Relaxed structures: TaNbCo4

One point defect at a time was put into TaNbCo4: Co vacancy; Nb vacancy; Co-on-Ta antisite. The perfect cell has 24 atoms. Its lattice was held, and the atoms relaxed.

A neutral Co vacancy in TaNbCo4 (F-43m), 24-atom cell, spin-polarized, relaxed in PBEsol (VASP):
{"group": "R3m", "cell": {"a": 9.384, "c": 11.493}, "sites": [["Co", "9b", 0.0825, 0.1651, 0.5365], ["Co", "9b", 0.1642, 0.0821, 0.2139], ["Co", "9b", 0.167, 0.3339, 0.7081], ["Co", "18c", 0.0831, 0.4162, 0.5416], ["Nb", "3a", 0, 0, 0.7499], ["Nb", "9b", 0.0004, 0.5002, 0.7499], ["Ta", "3a", 0, 0, 0.9999], ["Ta", "9b", 0.1672, 0.3344, 0.3336]]}
